Computed properties of Sc3HfZr2P6 (C2/m)

This crystal was built from ScHfP2 (R-3m) by replacing 66.7% of the Hf by Zr in an ordered pattern.

How was it computed?
r2SCAN: meta-GGA DFT, gave the structure
HSE06: hybrid DFT, relaxed for itself
PBEsol: plane-wave DFT, relaxed for itself
MACE-MPA-0: machine-learned potential, relaxed for itself

Computing times, on virtual CPUs of a shared Intel Xeon server
Method | k-points | One run
r2SCAN | 6×6×6 | 3.7 min on 1 CPU
PBEsol | 6×6×6 | 2.6 min on 1 CPU
r2SCAN+D3(BJ)+SOC | 6×6×6 | 3.2 min on 4 CPUs
HSE06 | 6×6×6 | 3 min on 8 CPUs
MACE-MPA-0 | n/a | under 1 s on 1 CPU
One run is the wall time to compute the 12-atom cell from scratch, at fixed geometry with those k-points, plus any analysis of its bands, orbitals and charges, which differs between methods.

The formation energy's elemental references include orthorhombic P. HSE06 tends to make a metal's bands too wide and its moments too large, so a GGA is often nearer to measurement. The density of states is a broadened average over interpolated bands, and can be 20% or more from the value at the Fermi level itself.

Where are the atoms?
data_Sc3HfZr2P6
_symmetry_space_group_name_H-M 'C2/m'
_symmetry_Int_Tables_number 12
_cell_length_a 6.466
_cell_length_b 11.192
_cell_length_c 6.495
_cell_angle_alpha 90
_cell_angle_beta 109.41
_cell_angle_gamma 90
loop_
_atom_site_label
_atom_site_fract_x
_atom_site_fract_y
_atom_site_fract_z
P1 0.2515 0.1654 0.2503
P2 0.7471 0 0.2497
Sc1 0 0.3326 0
Sc2 0 0 0
Zr1 0 0.1662 0.5
Hf1 0 0.5 0.5

What does the calculation predict?
Property | r2SCAN | HSE06 | PBEsol | MACE-MPA-0
Formation energy (eV/atom) | −1.624 | −1.617 | −1.511 | −1.446
Volume per atom (Å³) | 18.47 | 18.26 | 17.84 | 18.21
Bulk modulus (GPa) | n/a | n/a | 125 | 110
Density of states within 0.4 eV of E_F (states/eV per atom) | 0.35 | 0.30 | 0.35 | n/a
Shear modulus (GPa) | n/a | n/a | 77 | 82
Debye temperature from elasticity (K) | n/a | n/a | 482 | 497

It has no band gap in r2SCAN, and the states at the Fermi level are mainly Zr d and Sc d. It has none in HSE06 either.

What is known of its stability?
At 0 K, r2SCAN finds no imaginary vibration at the zone centre.